Relaxed structures: CoSe

Biaxial strain was applied to CoSe in the (001) plane. Positive strain is tensile. The atoms and the rest of the lattice relaxed, so that the only stress is the imposed one.

CoSe (Cmcm), spin-polarized, relaxed in PBE (VASP):
{"group": "Cmcm", "cell": {"a": 3.626, "b": 6.274, "c": 5.217}, "sites": [["Co", "4a", 0, 0, 0], ["Se", "4c", 0, 0.3347, 0.75]]}

CoSe (Cmcm), -2% biaxial strain in the (001) plane, relaxed in PBE (VASP):
{"group": "Cmcm", "cell": {"a": 3.554, "b": 6.148, "c": 5.273}, "sites": [["Co", "4a", 0, 0, 0], ["Se", "4c", 0, 0.3334, 0.75]]}

CoSe (Cmcm), -1% biaxial strain in the (001) plane, spin-polarized, relaxed in PBE (VASP):
{"group": "Cmcm", "cell": {"a": 3.59, "b": 6.211, "c": 5.249}, "sites": [["Co", "4a", 0, 0, 0], ["Se", "4c", 0, 0.3343, 0.75]]}

CoSe (Cmcm), +1% biaxial strain in the (001) plane, spin-polarized, relaxed in PBE (VASP):
{"group": "Cmcm", "cell": {"a": 3.663, "b": 6.337, "c": 5.185}, "sites": [["Co", "4a", 0, 0, 0], ["Se", "4c", 0, 0.335, 0.75]]}

CoSe (Cmcm), +2% biaxial strain in the (001) plane, spin-polarized, relaxed in PBE (VASP):
{"group": "Cmcm", "cell": {"a": 3.699, "b": 6.399, "c": 5.153}, "sites": [["Co", "4a", 0, 0, 0], ["Se", "4c", 0, 0.3351, 0.75]]}

CoSe (Cmcm), +2% biaxial strain in the (001) plane, other dimensions held, spin-polarized, relaxed in PBE (VASP):
{"group": "Cmcm", "cell": {"a": 3.699, "b": 6.399, "c": 5.217}, "sites": [["Co", "4a", 0, 0, 0], ["Se", "4c", 0, 0.3352, 0.75]]}
